Crystal record: Sn2GaTaO6 (P4/mmm)

The starting structure is that of PbTiO3 (Pmmm), with Ti replaced by equal parts of Ga and Ta and Pb replaced by Sn in one ordered arrangement.

We optimised the atoms and lattice with plane-wave PBE in VASP, keeping the symmetry. We then ran the hybrid HSE06@PBE (GPAW) and mBJ (VASP) on the result. For comparison we relaxed it with the machine-learned potential SevenNet-l3i5.

Computing times, on virtual CPUs of a shared server
Method | k-points | One run
PBE (VASP) | 7×7×3 | not given
mBJ (VASP) | 7×7×3 | not given
HSE06@PBE (GPAW) | 4×4×2 | 2.5 min on 4 CPUs
SevenNet-l3i5 | n/a | under 1 s on 1 CPU
One run is the wall time to compute the 10-atom cell from scratch, at fixed geometry with those k-points, plus any analysis of its bands, orbitals and charges, which differs between methods.

A machine-learned potential finds that this structure, once disturbed, distorts and gains at least 68 meV per atom.

Band gap (eV): PBE gives 1.57, HSE06@PBE gives 2.59, mBJ gives 2.30
Formation energy (eV/atom): PBE gives −1.827, SevenNet-l3i5 gives −1.826
Volume per atom (Å³): PBE gives 12.81, SevenNet-l3i5 gives 12.82

In PBE the gap is direct; the valence edge is mainly O p and Sn s; the conduction edge is mainly Ta d.

At 0 K, SevenNet-l3i5 finds it unstable, with imaginary vibration at the zone centre (down to 163i cm⁻¹).

The crystal is tetragonal (P4/mmm). Its primitive cell in extended XYZ format, in Å:
10
Lattice="3.9961 0 0 0 3.9961 0 0 0 8.021" pbc="T T T"
O 1.998 1.998 6.006
O 1.998 0 0
O 0 1.998 0
O 1.998 1.998 2.015
O 1.998 0 4.01
O 0 1.998 4.01
Ga 1.998 1.998 0
Sn 0 0 6.317
Sn 0 0 1.704
Ta 1.998 1.998 4.01

Ta has 6 O at 2.00 Å; Ga has 6 O at 2.00 to 2.02 Å; Sn has 4 O at 2.63 Å.